Relaxed structures: NbNCl

In NbNCl, every Cl atom was replaced by H or Br. Each began in the structure of NbNCl, and the atoms and the lattice relaxed within its symmetry.

NbNCl (Pmn21), unstable to distortion according to a learned potential, relaxed in r2SCAN+D3(BJ) (VASP):
{"group": "Pmn2_1", "cell": {"a": 3.114, "b": 7.024, "c": 5.09}, "sites": [["Cl", "2a", 0, 0.1244, 0.2988], ["N", "2a", 0, 0.4274, 0.731], ["Nb", "2a", 0, 0.6278, 0.9702]]}

NbNCl (Pmn21), unstable to distortion according to a learned potential, relaxed in rev-vdW-DF2 (VASP):
{"group": "Pmn2_1", "cell": {"a": 3.125, "b": 7.192, "c": 5.021}, "sites": [["Cl", "2a", 0, 0.1315, 0.2957], ["N", "2a", 0, 0.424, 0.7335], ["Nb", "2a", 0, 0.6258, 0.9708]]}

NbNCl (Pmn21), unstable to distortion according to a learned potential, relaxed in LDA (SIESTA):
{"group": "Pmn2_1", "cell": {"a": 3.091, "b": 6.768, "c": 4.988}, "sites": [["Cl", "2a", 0, 0.1167, 0.291], ["N", "2a", 0, 0.4165, 0.7351], ["Nb", "2a", 0, 0.6322, 0.9738]]}

NbNBr (Pmn21), unstable to distortion according to a learned potential, relaxed in r2SCAN+D3(BJ) (VASP):
{"group": "Pmn2_1", "cell": {"a": 3.241, "b": 7.959, "c": 4.958}, "sites": [["Br", "2a", 0, 0.1512, 0.2962], ["N", "2a", 0, 0.4336, 0.7271], ["Nb", "2a", 0, 0.6093, 0.9767]]}

NbNBr (Pmn21), unstable to distortion according to a learned potential, relaxed in rev-vdW-DF2 (VASP):
{"group": "Pmn2_1", "cell": {"a": 3.245, "b": 7.991, "c": 4.937}, "sites": [["Br", "2a", 0, 0.1522, 0.2921], ["N", "2a", 0, 0.4307, 0.73], ["Nb", "2a", 0, 0.6094, 0.9779]]}

NbNBr (Pmn21), held on the lattice of NbNCl, relaxed in r2SCAN+D3(BJ) (VASP):
{"group": "Pmn2_1", "cell": {"a": 3.114, "b": 7.048, "c": 5.086}, "sites": [["Br", "2a", 0, 0.1222, 0.2758], ["N", "2a", 0, 0.4197, 0.7418], ["Nb", "2a", 0, 0.6203, 0.9824]]}

NbNBr (Pmn21), held on the lattice of NbNCl, relaxed in rev-vdW-DF2 (VASP):
{"group": "Pmn2_1", "cell": {"a": 3.125, "b": 7.186, "c": 5.023}, "sites": [["Br", "2a", 0, 0.1264, 0.2727], ["N", "2a", 0, 0.4171, 0.744], ["Nb", "2a", 0, 0.6194, 0.9833]]}

NbNBr (Pmn21), held on the lattice of NbNCl, relaxed in LDA (SIESTA):
{"group": "Pmn2_1", "cell": {"a": 3.092, "b": 6.751, "c": 4.992}, "sites": [["Br", "2a", 0, 0.1149, 0.264], ["N", "2a", 0, 0.4094, 0.7479], ["Nb", "2a", 0, 0.6254, 0.9881]]}
